Crystal record: Hf3ZrIr4Sb4 (P-42m)

Hf3ZrIr4Sb4 was modelled from HfIrSb (F-43m) by rearranging the Sb and Hf atoms into a pattern of space group P-42m, then replacing 25% of the Hf by Zr in an ordered pattern.

The geometry is from r2SCAN (our DFT code, 500 eV cutoff) under symmetry constraints. Values from the hybrid HSE06 (our DFT code), PBEsol (our DFT code) and the machine-learned potential PET-OMat-S follow a separate relaxation.

Computing times, on virtual CPUs of a shared AMD EPYC server
Method | k-points | One run
r2SCAN (our DFT code) | 5×5×6 | 2.2 min on 1 CPU
PBEsol (our DFT code) | 5×5×6 | 84 s on 1 CPU
LAK (VASP) | 5×5×6 | not given
HSE06 (our DFT code) | 5×5×6 | 94 s on 8 CPUs
HSE12s+SOC (our DFT code) | 5×5×6 | 8.4 min on 16 CPUs
PET-OMat-S | n/a | under 1 s on 1 CPU
One run is the wall time to compute the 12-atom cell from scratch, at fixed geometry with those k-points, plus any analysis of its bands, orbitals and charges, which differs between methods.

HSE06 tends to make a metal's bands too wide and its moments too large, so a GGA is often nearer to measurement. The density of states is a broadened average over interpolated bands, and can be 20% or more from the value at the Fermi level itself.

Tetragonal, P-42m (No. 111), with a = 6.424 Å, c = 6.237 Å
Sb 1b (1/2, 1/2, 1/2), 2e (0, 1/2, 0), 1a (0, 0, 0)
Zr 1c (0, 0, 1/2)
Hf 2f (0, 1/2, 1/2), 1d (1/2, 1/2, 0)
Ir 4n (0.248, 0.248, 0.743)

Property | r2SCAN | HSE06 | PBEsol | PET-OMat-S
Formation energy (eV/atom) | −0.753 | −0.845 | −0.632 | −0.676
Volume per atom (Å³) | 21.45 | 21.23 | 21.11 | 21.77
Bulk modulus (GPa) | 154 | n/a | 154 | 144
Density of states within 0.4 eV of E_F (states/eV per atom) | 0.24 | 0.13 | 0.32 | n/a
Shear modulus (GPa) | 68 | n/a | 64 | 61
Debye temperature from elasticity (K) | 283 | n/a | 274 | 268

It has no band gap in r2SCAN. It has none in HSE06 either.

At 0 K, PBEsol finds no imaginary vibration at the zone centre. Its r2SCAN energy of mixing from HfIrSb and ZrIrSb in the P-42m structure is +15 meV/atom.